Relaxed structures: Ti4TaRu

Films of Ti4TaRu with (010) faces were cut to different thicknesses. Each has the bulk's composition, and bare surfaces. Indices refer to the conventional cell of the ordered crystal (C2/m). On the hexagonal axes of the simpler crystal in which Ru and Ta aren't told apart, (010) is of the type {11-20}. The in-plane lattice was held at the bulk's, and all atoms relaxed.

Ti4TaRu (C2/m), relaxed in PBEsol:
{"group": "C2/m", "cell": {"a": 9.444, "b": 4.45, "c": 5.495, "beta": 124.71}, "sites": [["Ru", "2c", 0, 0, 0.5], ["Ta", "2a", 0, 0, 0], ["Ti", "4i", 0.1555, 0.5, 0.8128], ["Ti", "4i", 0.1885, 0.5, 0.3346]]}

The (010) surface of Ti4TaRu (C2/m), 4.5 Å film, relaxed in r2SCAN:
12
Lattice="7.8465 -0.0025 0 -0.086 5.5303 0 0 0 15.2251" pbc="T T F"
Ti 6.301 0.831 6.459
Ti 1.459 4.697 6.459
Ti 1.205 1.911 6.617
Ti 6.556 3.617 6.617
Ta 3.88 2.764 6.727
Ru 3.923 -0.001 6.753
Ta 0 0 8.498
Ru -0.043 2.765 8.472
Ti 2.675 0.853 8.608
Ti 5.085 4.675 8.608
Ti 5.425 1.931 8.766
Ti 2.335 3.597 8.766

The (010) surface of Ti4TaRu (C2/m), 4.5 Å film, relaxed in PBEsol:
12
Lattice="7.7647 -0.0003 0 -0.0836 5.4946 0 0 0 15.2251" pbc="T T F"
Ti 6.256 0.837 6.473
Ti 1.425 4.657 6.473
Ti 1.208 1.886 6.607
Ti 6.473 3.608 6.607
Ta 3.841 2.747 6.716
Ru 3.882 0 6.783
Ru -0.042 2.747 8.442
Ta 0 0 8.509
Ti 2.633 0.861 8.618
Ti 5.049 4.634 8.618
Ti 5.349 1.91 8.752
Ti 2.332 3.585 8.752

The (010) surface of Ti4TaRu (C2/m), 6.7 Å film, relaxed in r2SCAN:
18
Lattice="7.8465 -0.0025 0 -0.086 5.5303 0 0 0 17.4502" pbc="T T F"
Ti 6.304 0.821 6.465
Ti 1.457 4.707 6.465
Ti 1.167 1.92 6.641
Ta 3.88 2.764 6.555
Ti 6.593 3.608 6.641
Ru 3.923 -0.001 6.667
Ta 0 0 8.725
Ti 2.688 0.856 8.725
Ti 5.278 1.968 8.725
Ru -0.043 2.765 8.725
Ti 2.483 3.559 8.725
Ti 5.073 4.672 8.725
Ru 3.923 -0.001 10.783
Ti 1.167 1.92 10.809
Ti 6.593 3.608 10.809
Ta 3.88 2.764 10.895
Ti 6.304 0.821 10.986
Ti 1.457 4.707 10.986

The (010) surface of Ti4TaRu (C2/m), 6.7 Å film, relaxed in PBEsol:
18
Lattice="7.7647 -0.0003 0 -0.0836 5.4946 0 0 0 17.4502" pbc="T T F"
Ti 6.262 0.824 6.495
Ti 1.419 4.67 6.495
Ti 1.17 1.909 6.644
Ta 3.841 2.747 6.567
Ti 6.511 3.585 6.644
Ru 3.882 0 6.69
Ta 0 0 8.725
Ti 2.645 0.863 8.725
Ti 5.221 1.944 8.725
Ru -0.042 2.747 8.725
Ti 2.46 3.551 8.725
Ti 5.036 4.632 8.725
Ru 3.882 0 10.761
Ti 1.17 1.909 10.807
Ti 6.511 3.585 10.807
Ta 3.841 2.747 10.883
Ti 6.262 0.824 10.955
Ti 1.419 4.67 10.955

The (010) surface of Ti4TaRu (C2/m), 8.9 Å film, relaxed in r2SCAN:
24
Lattice="7.8465 -0.0025 0 -0.086 5.5303 0 0 0 19.6754" pbc="T T F"
Ti 6.29 0.831 6.422
Ti 1.47 4.697 6.422
Ti 1.187 1.91 6.632
Ta 3.88 2.764 6.606
Ti 6.574 3.618 6.632
Ru 3.923 -0.001 6.704
Ta 0 0 8.606
Ti 2.69 0.858 8.723
Ti 5.338 1.964 8.716
Ru -0.043 2.765 8.679
Ti 2.423 3.564 8.716
Ti 5.07 4.669 8.723
Ru 3.923 -0.001 10.996
Ti 6.389 0.797 10.96
Ti 1.19 1.905 10.952
Ti 6.571 3.622 10.952
Ti 1.371 4.73 10.96
Ta 3.88 2.764 11.07
Ti 2.694 0.854 13.044
Ru -0.043 2.765 12.972
Ti 5.067 4.673 13.044
Ta 0 0 13.069
Ti 5.436 1.93 13.253
Ti 2.324 3.597 13.253

The (010) surface of Ti4TaRu (C2/m), 8.9 Å film, relaxed in PBEsol:
24
Lattice="7.7647 -0.0003 0 -0.0836 5.4946 0 0 0 19.6754" pbc="T T F"
Ti 6.244 0.836 6.474
Ti 1.437 4.658 6.474
Ta 3.841 2.747 6.629
Ru 3.882 0 6.735
Ti 1.186 1.896 6.657
Ti 6.495 3.598 6.657
Ta 0 0 8.62
Ti 2.66 0.856 8.738
Ti 5.262 1.942 8.732
Ru -0.042 2.747 8.69
Ti 2.42 3.552 8.732
Ti 5.021 4.639 8.738
Ti 6.344 0.805 10.944
Ti 1.181 1.892 10.938
Ti 6.5 3.603 10.938
Ti 1.337 4.689 10.944
Ru 3.882 0 10.985
Ta 3.841 2.747 11.055
Ru -0.042 2.747 12.941
Ta 0 0 13.046
Ti 2.654 0.851 13.018
Ti 5.027 4.643 13.018
Ti 5.361 1.911 13.202
Ti 2.32 3.584 13.202
